ZrTiPt2Si2 (R3m)

The starting structure is that of TiPtGe (F-43m), with half of the Ti replaced by Zr and Ge replaced by Si in one ordered arrangement.

How was it computed?
We optimised the atoms and lattice with plane-wave HSE06 in VASP, keeping the symmetry. We then ran RPA@r2SCAN (VASP) on the result. For comparison we relaxed it with r2SCAN (VASP).

Computing times, on virtual CPUs of a shared AMD EPYC server
Method | k-points | One run
HSE06 (VASP) | 3×3×3 | 6.7 min on 2 CPUs
r2SCAN (VASP) | 7×7×7 | 3.8 min on 1 CPU
LAK (VASP) | 7×7×7 | 3.6 min on 2 CPUs
OFR2 (VASP) | 7×7×7 | 2.5 min on 1 CPU
HSEsol (VASP) | 4×4×4 | 5 min on 16 CPUs
RPA@r2SCAN (VASP) | n/a | 60 min on 16 CPUs
One run is the wall time to compute the 6-atom cell from scratch, at fixed geometry with those k-points, plus any analysis of its bands, orbitals and charges, which differs between methods. Semilocal runs correct the energies, forces and stresses of HSE06 (VASP) and HSEsol (VASP) for a coarse k-mesh, and a single run's time leaves them out. The RPA's time for a cell covers about twenty starts of its program, on the primitive cell and several k-meshes, which count as one run.

Spin-orbit coupling is left out of the properties listed below, though the crystal holds Pt. The RPA's numerical error is about 5 meV per atom in a crystal with a clear gap and 15 in one without, or at times three times that, so it doesn't resolve smaller differences. The HSE06 k-mesh is coarse, which can put its gap about 0.1 eV off.

Where are the atoms?
data_ZrTiPt2Si2
_symmetry_space_group_name_H-M 'R3m'
_symmetry_Int_Tables_number 160
_cell_length_a 4.213
_cell_length_b 4.213
_cell_length_c 20.752
_cell_angle_alpha 90
_cell_angle_beta 90
_cell_angle_gamma 120
loop_
_atom_site_label
_atom_site_fract_x
_atom_site_fract_y
_atom_site_fract_z
Si1 0 0 0.748
Si2 0 0 0.253
Ti1 0 0 0.0002
Zr1 0 0 0.5002
Pt1 0 0 0.1208
Pt2 0 0 0.6279

What is known of its stability?
At 0 K, PBEsol in the program Quantum ESPRESSO finds no imaginary vibration at the zone centre.

What does the calculation predict?
Band gap (eV): HSE06 gives 1.83, r2SCAN gives 1.33
Formation energy (eV/atom): HSE06 gives −1.154, r2SCAN gives −1.093, RPA@r2SCAN gives −0.951
Volume per atom (Å³): HSE06 gives 17.72, r2SCAN gives 17.94
Bulk modulus (GPa): HSE06 gives 178, r2SCAN gives 172

In HSE06 the gap is indirect; the valence edge is mainly Ti d, Zr d and Pt p.